Relaxed structures: Mg3La4Ge

Films of Mg3La4Ge with (110) faces were cut to different thicknesses. Each has the bulk's composition, and bare surfaces. Indices refer to the conventional cell of the ordered crystal (P4/mmm). The in-plane lattice was held at the bulk's, and all atoms relaxed.

The (110) surface of Mg3La4Ge (P4/mmm), 5.6 Å film, relaxed in r2SCAN:
16
Lattice="15.1403 0 0 0 5.6487 0 0 0 15.7801" pbc="T T F"
Mg 0 0 6.004
Mg 3.902 0 6.357
Ge 7.57 0 6.379
Mg 11.238 0 6.357
La 6.039 2.824 6.661
La 9.102 2.824 6.661
La 1.851 2.824 6.961
La 13.289 2.824 6.961
La 1.851 0 8.819
La 13.289 0 8.819
La 6.039 0 9.119
La 9.102 0 9.119
Mg 3.902 2.824 9.423
Ge 7.57 2.824 9.401
Mg 11.238 2.824 9.423
Mg 0 2.824 9.776

The (110) surface of Mg3La4Ge (P4/mmm), 5.6 Å film, relaxed in PBEsol:
16
Lattice="14.8591 0 0 0 5.5553 0 0 0 15.7801" pbc="T T F"
Mg 0 0 6.05
Mg 3.855 0 6.282
Mg 11.004 0 6.282
Ge 7.43 0 6.36
La 5.917 2.778 6.71
La 8.942 2.778 6.71
La 1.878 2.778 7.006
La 12.981 2.778 7.006
La 1.878 0 8.774
La 12.981 0 8.774
La 5.917 0 9.07
La 8.942 0 9.07
Ge 7.43 2.778 9.42
Mg 3.855 2.778 9.498
Mg 11.004 2.778 9.498
Mg 0 2.778 9.73

The (110) surface of Mg3La4Ge (P4/mmm), 8.3 Å film, relaxed in r2SCAN:
24
Lattice="15.1403 0 0 0 5.6487 0 0 0 18.5602" pbc="T T F"
Ge 7.57 0 6.424
Mg 0 0 6.524
Mg 3.914 0 6.539
Mg 11.226 0 6.539
La 1.961 2.824 6.565
La 6.031 2.824 6.626
La 9.109 2.824 6.626
La 13.18 2.824 6.565
La 1.962 0 9.28
La 5.986 0 9.28
La 9.154 0 9.28
La 13.179 0 9.28
Mg 0 2.824 9.28
Mg 3.865 2.824 9.28
Ge 7.57 2.824 9.28
Mg 11.276 2.824 9.28
La 6.031 2.824 11.934
La 9.109 2.824 11.934
Mg 0 0 12.036
Mg 3.914 0 12.021
Mg 11.226 0 12.021
La 1.961 2.824 11.996
La 13.18 2.824 11.996
Ge 7.57 0 12.136

The (110) surface of Mg3La4Ge (P4/mmm), 8.3 Å film, relaxed in PBEsol:
24
Lattice="14.8591 0 0 0 5.5553 0 0 0 18.5602" pbc="T T F"
Mg 0 0 6.538
Ge 7.43 0 6.451
Mg 3.853 0 6.564
Mg 11.006 0 6.564
La 1.923 2.778 6.61
La 12.936 2.778 6.61
La 5.916 2.778 6.658
La 8.943 2.778 6.658
La 1.924 0 9.28
La 5.864 0 9.28
La 8.996 0 9.28
La 12.935 0 9.28
Mg 0 2.778 9.28
Mg 3.801 2.778 9.28
Ge 7.43 2.778 9.28
Mg 11.058 2.778 9.28
La 1.923 2.778 11.95
La 5.916 2.778 11.902
La 8.943 2.778 11.902
La 12.936 2.778 11.95
Mg 0 0 12.022
Mg 3.853 0 11.996
Mg 11.006 0 11.996
Ge 7.43 0 12.11

The (110) surface of Mg3La4Ge (P4/mmm), 11.1 Å film, relaxed in r2SCAN:
32
Lattice="15.1403 0 0 0 5.6487 0 0 0 21.3402" pbc="T T F"
Ge 7.57 0 6.446
La 1.947 2.824 6.423
La 13.193 2.824 6.423
La 6.076 2.824 6.541
La 9.065 2.824 6.541
Mg 0 0 6.579
Mg 3.897 0 6.662
Mg 11.244 0 6.662
Mg 0 2.824 9.104
Mg 3.864 2.824 9.132
Mg 11.276 2.824 9.132
Ge 7.57 2.824 9.249
La 1.939 0 9.425
La 5.986 0 9.393
La 9.154 0 9.393
La 13.201 0 9.425
La 1.939 2.824 11.915
La 5.986 2.824 11.947
La 9.154 2.824 11.947
La 13.201 2.824 11.915
Ge 7.57 0 12.091
Mg 0 0 12.237
Mg 3.864 0 12.208
Mg 11.276 0 12.208
Mg 3.897 2.824 14.678
Mg 11.244 2.824 14.678
La 6.076 0 14.799
La 9.065 0 14.799
Mg 0 2.824 14.762
La 1.947 0 14.917
La 13.193 0 14.917
Ge 7.57 2.824 14.895

The (110) surface of Mg3La4Ge (P4/mmm), 11.1 Å film, relaxed in PBEsol:
32
Lattice="14.8591 0 0 0 5.5553 0 0 0 21.3402" pbc="T T F"
Ge 7.43 0 6.486
Mg 0 0 6.586
La 1.925 2.778 6.573
La 5.952 2.778 6.591
La 8.907 2.778 6.591
La 12.934 2.778 6.573
Mg 3.868 0 6.662
Mg 10.992 0 6.662
Mg 0 2.778 9.237
Mg 3.834 2.778 9.225
Mg 11.025 2.778 9.225
Ge 7.43 2.778 9.27
La 1.927 0 9.371
La 5.882 0 9.381
La 8.977 0 9.381
La 12.933 0 9.371
La 1.927 2.778 11.969
La 5.882 2.778 11.96
La 8.977 2.778 11.96
La 12.933 2.778 11.969
Mg 0 0 12.104
Mg 3.834 0 12.115
Ge 7.43 0 12.071
Mg 11.025 0 12.115
La 5.952 0 14.749
La 8.907 0 14.749
Mg 3.868 2.778 14.678
Mg 10.992 2.778 14.678
La 1.925 0 14.767
La 12.934 0 14.767
Mg 0 2.778 14.754
Ge 7.43 2.778 14.854

The (110) surface of Mg3La4Ge (P4/mmm), 13.9 Å film, relaxed in r2SCAN:
40
Lattice="15.1403 0 0 0 5.6487 0 0 0 24.1203" pbc="T T F"
Ge 7.57 0 6.367
Mg 0 0 6.45
Mg 3.977 0 6.524
Mg 11.164 0 6.524
La 6.074 2.824 6.529
La 9.066 2.824 6.529
La 1.996 2.824 6.565
La 13.144 2.824 6.565
La 1.973 0 9.238
La 13.168 0 9.238
La 6.021 0 9.303
La 9.12 0 9.303
Mg 0 2.824 9.268
Mg 3.932 2.824 9.252
Ge 7.57 2.824 9.261
Mg 11.208 2.824 9.252
Mg 0 0 12.06
Mg 3.893 0 12.06
Ge 7.57 0 12.06
Mg 11.247 0 12.06
La 1.99 2.824 12.06
La 6.032 2.824 12.06
La 9.108 2.824 12.06
La 13.151 2.824 12.06
La 6.021 0 14.818
La 9.12 0 14.818
La 1.973 0 14.882
La 13.168 0 14.882
Mg 0 2.824 14.852
Mg 3.932 2.824 14.868
Ge 7.57 2.824 14.859
Mg 11.208 2.824 14.868
Mg 3.977 0 17.596
Mg 11.164 0 17.596
La 1.996 2.824 17.556
La 6.074 2.824 17.591
La 9.066 2.824 17.591
La 13.144 2.824 17.556
Mg 0 0 17.67
Ge 7.57 0 17.753

The (110) surface of Mg3La4Ge (P4/mmm), 13.9 Å film, relaxed in PBEsol:
40
Lattice="14.8591 0 0 0 5.5553 0 0 0 24.1203" pbc="T T F"
Ge 7.43 0 6.449
Mg 0 0 6.512
Mg 3.903 0 6.592
Mg 10.956 0 6.592
La 5.954 2.778 6.607
La 8.905 2.778 6.607
La 1.951 2.778 6.671
La 12.908 2.778 6.671
La 1.937 0 9.281
La 5.897 0 9.338
La 8.962 0 9.338
La 12.922 0 9.281
Mg 0 2.778 9.338
Mg 3.872 2.778 9.307
Ge 7.43 2.778 9.301
Mg 10.987 2.778 9.307
Mg 0 0 12.06
Mg 3.833 0 12.06
Ge 7.43 0 12.06
Mg 11.026 0 12.06
La 1.96 2.778 12.06
La 5.919 2.778 12.06
La 8.94 2.778 12.06
La 12.899 2.778 12.06
La 1.937 0 14.839
La 5.897 0 14.783
La 8.962 0 14.783
La 12.922 0 14.839
Mg 0 2.778 14.782
Mg 3.872 2.778 14.814
Ge 7.43 2.778 14.819
Mg 10.987 2.778 14.814
La 1.951 2.778 17.449
La 12.908 2.778 17.449
Mg 3.903 0 17.528
Mg 10.956 0 17.528
La 5.954 2.778 17.513
La 8.905 2.778 17.513
Mg 0 0 17.608
Ge 7.43 0 17.672
